Crystal record: Sc2FeSiGe (C2/m)

The starting structure is a calculated one from the Open Quantum Materials Database.

Method
The DFT code relaxed the cell in r2SCAN, with the DFT code's soft PAW datasets, plane waves to 500 eV, Gaussian smearing of 0.1 eV. A copy was also relaxed with the hybrid HSE06 and PBEsol.

Computing times, on virtual CPUs of a shared AMD EPYC server
Method | k-points | One run
r2SCAN | 9×9×4 | 91 s on 1 CPU
PBEsol | 9×9×4 | 69 s on 1 CPU
r2SCAN (second run) | 9×9×4 | 61 s on 1 CPU
HSE06 | 9×9×4 | 63 s on 8 CPUs
HSE12s | 9×9×4 | 68 s on 8 CPUs
One run is the wall time to compute the 10-atom cell from scratch, at fixed geometry with those k-points, plus any analysis of its bands, orbitals and charges, which differs between methods.

The properties listed below are for a state with no moment on Fe. HSE06 tends to make a metal's bands too wide and its moments too large, so a GGA is often nearer to measurement. The density of states is a broadened average over interpolated bands, and can be 20% or more from the value at the Fermi level itself.

Properties
Property | r2SCAN | HSE06 | PBEsol
Formation energy (eV/atom) | −0.719 | −0.578 | −0.846
Volume per atom (Å³) | 16.44 | 16.35 | 16.11
Bulk modulus (GPa) | 122 | n/a | 124
Density of states within 0.4 eV of E_F (states/eV per atom) | 0.59 | 0.37 | 0.67
Shear modulus (GPa) | 79 | n/a | 76

It has no band gap in r2SCAN, and the states at the Fermi level are mainly Sc d and Fe d. It has none in HSE06 or HSE12s either. The machine-learned potential SevenNet-0 disagrees on the shear modulus, giving 35 GPa.

Stability
At 0 K, PBEsol finds no imaginary vibration at the zone centre.

Structure
The crystal is monoclinic (C2/m). Its primitive cell in POSCAR format:
Sc2FeSiGe
1.0
4.9432 -1.988 -0.001
4.9432 1.988 -0.001
-4.5233 0 8.3669
Si Sc Fe Ge
2 4 2 2
Direct
0.3523 0.3523 0.4348
0.6477 0.6477 0.5652
0.0018 0.0018 0.3339
0.9982 0.9982 0.6661
0.1846 0.1846 0.1128
0.8154 0.8154 0.8872
0.2677 0.2677 0.6225
0.7323 0.7323 0.3775
0.4852 0.4852 0.1277
0.5148 0.5148 0.8723